Computed properties of Mg2Cd3S2Te3 (R3m)

Mg2Cd3S2Te3 was modelled from Mg2Zn3S2Te3 (R3m; itself made from ZnTe by substitution) by replacing Zn by Cd.

Structure relaxed by r2SCAN in the program VASP. Also run on that structure: G0W0@r2SCAN (VASP). Relaxed separately: PBEsol (VASP).

Computing times, on virtual CPUs of a shared Intel Xeon server
Method | k-points | One run
r2SCAN (VASP) | 7×7×7 | 3.1 min on 12 CPUs
PBEsol (VASP) | 7×7×7 | 81 s on 4 CPUs
HSE06 (VASP) | 4×4×4 | 9.2 min on 16 CPUs
G0W0@r2SCAN (VASP) | 3×3×3 | 66 min on 16 CPUs
evGW@r2SCAN (VASP) | 3×3×3 | 1.8 h on 16 CPUs
One run is the wall time to compute the 10-atom cell from scratch, at fixed geometry with those k-points, plus any analysis of its bands, orbitals and charges, which differs between methods.

The G0W0@r2SCAN gap is rough, as its basis and k-mesh aren't fully converged. Spin-orbit coupling is left out of the properties listed below, though the crystal holds Te. The formation energy's elemental references include the S8 molecule.

The crystal is trigonal (R3m). Its primitive cell in POSCAR format:
Mg2Cd3S2Te3
1.0
-3.8091 -2.1992 0
3.8091 -2.1992 0
1.2697 2.1992 18.0951
Mg S Cd Te
2 2 3 3
Direct
0.8 0.9 0.7
0.3934 0.6967 0.0901
0.2985 0.1493 0.4478
0.7058 0.3529 0.0588
0.6119 0.306 0.9179
0.9908 0.4954 0.4861
0.2047 0.1024 0.3071
0.9029 0.9515 0.8544
0.0956 0.5478 0.6433
0.4963 0.7481 0.2444

Property | r2SCAN | G0W0@r2SCAN | PBEsol
Band gap (eV) | 0.92 | 1.56 | 0.44
Formation energy (eV/atom) | −0.846 | n/a | −0.649
Volume per atom (Å³) | 30.32 | n/a | 29.69
Harmonic-mean electron mass (m_e) | 0.186 | n/a | 0.126

In r2SCAN the gap is direct; the valence edge is mainly Te p; the conduction edge is mainly Cd s and S s. evGW@r2SCAN tends to overestimate gaps. The self-consistent evGW@r2SCAN in the program VASP gives a band gap of 1.76 eV.

At 0 K, the machine-learned potential MACE-MPA-0 finds no imaginary vibration in a supercell of 40 atoms.